Relaxed structures: TiMoP

The amount of W in TiMoP was varied, by putting it in place of one Mo atom (7-fold site) in cells of 24 and 12 atoms. In each cell the atoms and the lattice relaxed.

W substituting for Mo (7-fold site) in TiMoP (Pmn21), 12.5% W, relaxed in PBEsol (VASP):
24
Lattice="6.6015 0 0 3.3008 -6.5099 -0.0018 -3.3008 -0.0022 -7.8221" pbc="T T T"
Mo -1.65 -0.647 -7.369
Mo 1.65 -0.641 -7.371
P 1.65 -3.167 -6.689
P 4.951 -3.169 -6.684
Ti -0.001 -5.026 -6.559
Ti 3.302 -5.026 -6.559
Mo 0.004 -1.944 -5.144
Mo 3.296 -1.944 -5.144
P -1.65 -0.007 -5.061
P 1.65 -0.003 -5.06
Ti 1.65 -4.014 -4.385
Ti 4.951 -4.019 -4.383
Mo 3.297 -5.864 -3.459
Mo 6.605 -5.864 -3.459
P 3.301 -3.343 -2.775
P 6.602 -3.343 -2.775
Ti 1.65 -1.485 -2.646
Ti 4.951 -1.486 -2.639
Mo 4.951 -4.562 -1.23
W 8.252 -4.578 -1.247
P 0.005 0 -1.15
P 3.296 0 -1.15
Ti 3.298 -2.496 -0.473
Ti 6.605 -2.496 -0.473

W substituting for Mo (7-fold site) in TiMoP (Pmn21), 25% W, relaxed in PBEsol (VASP):
12
Lattice="3.2994 0 0 0 6.5177 0.0046 0 0.0056 7.8152" pbc="T T T"
Mo 1.65 5.878 0.46
P 1.65 3.351 1.137
Ti 0 1.497 1.257
Mo 0 4.571 2.684
P 1.65 6.515 2.764
Ti 1.65 2.497 3.437
Mo 0 0.652 4.365
P 0 3.174 5.045
Ti 1.65 5.027 5.176
W 1.65 1.949 6.581
P 0 6.521 6.672
Ti 0 4.025 7.345
